Relaxed structures: HfZrO4

Shear strain was applied to HfZrO4 between [001] and [110]. The strain is the decrease of the right angle between them, in hundredths of a radian. Only the atoms relaxed in the strained cells.

HfZrO4 (P-4m2), +1.5% shear strain between [001] and [110], relaxed in PBEsol (VASP):
{"group": "C2", "cell": {"a": 5.048, "b": 5.048, "c": 5.154, "beta": 90.86}, "sites": [["Hf", "2b", 0, 0.4955, 0.5], ["O", "4c", 0.2487, 0.2505, 0.7956], ["O", "4c", 0.2488, 0.7505, 0.7001], ["Zr", "2a", 0, 0.0025, 0]]}

HfZrO4 (P-4m2), +3% shear strain between [001] and [110], relaxed in PBEsol (VASP):
{"group": "C2", "cell": {"a": 5.048, "b": 5.048, "c": 5.155, "beta": 91.72}, "sites": [["Hf", "2b", 0, 0.4912, 0.5], ["O", "4c", 0.2475, 0.251, 0.796], ["O", "4c", 0.2478, 0.7509, 0.6998], ["Zr", "2a", 0, 0.0051, 0]]}

HfZrO4 (P-4m2), +4.5% shear strain between [001] and [110], relaxed in PBEsol (VASP):
{"group": "C2", "cell": {"a": 5.049, "b": 5.048, "c": 5.155, "beta": 92.58}, "sites": [["Hf", "2b", 0, 0.4873, 0.5], ["O", "4c", 0.2468, 0.2512, 0.7966], ["O", "4c", 0.2471, 0.7511, 0.6992], ["Zr", "2a", 0, 0.008, 0]]}

HfZrO4 (P-4m2), +4.5% shear strain between [001] and [110], relaxed in PBE (CP2K):
{"group": "C2", "cell": {"a": 5.097, "b": 5.096, "c": 5.259, "beta": 92.58}, "sites": [["Hf", "2b", 0, 0.4834, 0.5], ["O", "4c", 0.2441, 0.254, 0.8041], ["O", "4c", 0.2459, 0.7498, 0.6896], ["Zr", "2a", 0, 0.009, 0]]}
